Relaxed structures: Ga4Se3S

Shear strain was applied to Ga4Se3S between [010] and [100]. The strain is the decrease of the right angle between them, in hundredths of a radian. Indices refer to the conventional cell of the ordered crystal (Cm). On the hexagonal axes of the simpler crystal in which S and Se aren't told apart, [010] is of the type <11-20>. Only the atoms relaxed in the strained cells.

Ga4Se3S (Cm), +0.75% shear strain between [010] and [100], relaxed in r2SCAN+D3(BJ) (VASP):
8
Lattice="3.7119 0.0141 0 -0.0032 -0.8551 -6.3647 -1.8262 8.0196 -0.0137" pbc="T T T"
Ga 1.885 5.995 -6.228
Se 1.847 1.675 -5.625
Se 0.033 4.98 -4.999
Ga 1.852 0.817 -3.315
Ga 0.032 6.423 -3.03
S -0.007 1.959 -2.421
Se 1.891 5.391 -1.825
Ga -0.003 1.221 -0.197

Ga4Se3S (Cm), +0.75% shear strain between [010] and [100], relaxed in rev-vdW-DF2 (VASP):
8
Lattice="3.7478 0.0141 0 -0.0032 -0.8644 -6.4231 -1.8438 8.0032 0.0001" pbc="T T T"
Ga 1.902 5.961 -6.272
Se 1.865 1.7 -5.68
Se 0.032 4.927 -5.028
Ga 1.871 0.822 -3.346
Ga 0.031 6.391 -3.038
S -0.006 1.986 -2.447
Se 1.909 5.336 -1.824
Ga -0.002 1.231 -0.202

Ga4Se3S (Cm), +1.5% shear strain between [010] and [100], relaxed in r2SCAN+D3(BJ) (VASP):
8
Lattice="3.7119 0.0282 0 -0.0064 -0.8551 -6.3647 -1.7965 8.0125 -0.0137" pbc="T T T"
Ga 1.915 6.002 -6.229
Se 1.838 1.682 -5.625
Se 0.066 4.981 -4.999
Ga 1.847 0.824 -3.315
Ga 0.063 6.423 -3.029
S -0.016 1.959 -2.421
Se 1.926 5.398 -1.825
Ga -0.005 1.22 -0.197

Ga4Se3S (Cm), +1.5% shear strain between [010] and [100], relaxed in rev-vdW-DF2 (VASP):
8
Lattice="3.7478 0.0281 0 -0.0065 -0.8644 -6.4231 -1.8138 7.9961 0.0001" pbc="T T T"
Ga 1.93 5.968 -6.272
Se 1.857 1.707 -5.681
Se 0.064 4.928 -5.028
Ga 1.868 0.829 -3.346
Ga 0.061 6.392 -3.037
S -0.013 1.986 -2.447
Se 1.943 5.343 -1.824
Ga -0.003 1.231 -0.203

Ga4Se3S (Cm), +2.25% shear strain between [010] and [100], relaxed in r2SCAN+D3(BJ) (VASP):
8
Lattice="3.7119 0.0422 -0.0001 -0.0096 -0.8551 -6.3647 -1.7667 8.0055 -0.0136" pbc="T T T"
Ga 1.944 6.009 -6.228
Se 1.828 1.688 -5.626
Se 0.099 4.982 -4.998
Ga 1.843 0.831 -3.316
Ga 0.094 6.423 -3.027
S -0.023 1.959 -2.423
Se 1.962 5.405 -1.823
Ga -0.008 1.22 -0.198

Ga4Se3S (Cm), +2.25% shear strain between [010] and [100], relaxed in rev-vdW-DF2 (VASP):
8
Lattice="3.7478 0.0422 0 -0.0097 -0.8644 -6.4231 -1.7838 7.9891 0.0001" pbc="T T T"
Ga 1.959 5.975 -6.272
Se 1.849 1.713 -5.681
Se 0.096 4.928 -5.027
Ga 1.864 0.836 -3.347
Ga 0.092 6.392 -3.037
S -0.019 1.986 -2.448
Se 1.978 5.351 -1.823
Ga -0.004 1.231 -0.203
